Computed properties of Rb3LaBr6 (R-3)

This crystal was built from Rb3ScBr6 (R-3) by replacing Sc by La.

We optimised the atoms and lattice with plane-wave r2SCAN in our DFT code, keeping the symmetry. We then ran the hybrid HSE06 (VASP) on the result. For comparison we relaxed it with PBEsol (our DFT code) and the machine-learned potential SevenNet-0.

Computing times, on virtual CPUs of a shared AMD EPYC server
Method | k-points | One run
r2SCAN (our DFT code) | 4×4×4 | 54 s on 1 CPU
PBEsol (our DFT code) | 4×4×4 | 30 s on 1 CPU
LAK (VASP) | 4×4×4 | not given
mTASK (VASP) | 4×4×4 | not given
HSE06 (VASP) | 2×2×2 | not given
DSH (our DFT code) | 2×2×2 | 87 s on 1 CPU
HSE06+BSE (VASP) | 3×3×3 | not given
SevenNet-0 | n/a | under 1 s on 1 CPU
One run is the wall time to compute the 10-atom cell from scratch, at fixed geometry with those k-points, plus any analysis of its bands, orbitals and charges, which differs between methods. One run of DSH (our DFT code) leaves out the run for its permittivity. The time of a method with +BSE in its name includes its semilocal bands and screening, but not the run whose gap it borrows.

The formation energy's elemental references include the Br2 molecule.

The crystal is trigonal (R-3). Its primitive cell in extended XYZ format, in Å:
10
Lattice="4.3286 2.4991 6.8024 -4.3286 2.4991 6.8024 0 -4.9983 6.8024" pbc="T T T"
La 0 0 10.204
Br -0.947 2.171 11.958
Br 0.947 -2.171 8.449
Br -1.407 -1.906 11.958
Br 1.407 1.906 8.449
Br 2.354 -0.266 11.958
Br -2.354 0.266 8.449
Rb 0 0 0
Rb 0 0 5.724
Rb 0 0 14.683

Rb has 6 Br at 3.41 to 3.61 Å; La has 6 Br at 2.95 Å.

Property | r2SCAN | HSE06 | PBEsol | SevenNet-0
Band gap (eV) | 4.65 | 5.72 | 4.24 | n/a
Formation energy (eV/atom) | −2.228 | n/a | −1.985 | −2.001
Volume per atom (Å³) | 44.15 | n/a | 42.78 | 46.64
Mean static permittivity | 5.6 | n/a | 5.9 | n/a
Bulk modulus (GPa) | n/a | n/a | 11 | 8
Long-wavelength refractive index | 1.59 | n/a | 1.65 | n/a

In r2SCAN the gap is direct; the valence edge is mainly Br p; the conduction edge is mainly La f. The hybrid DSH in our DFT code disagrees on the band gap, giving 7.81 eV.

At 0 K, r2SCAN finds no imaginary vibration at the zone centre.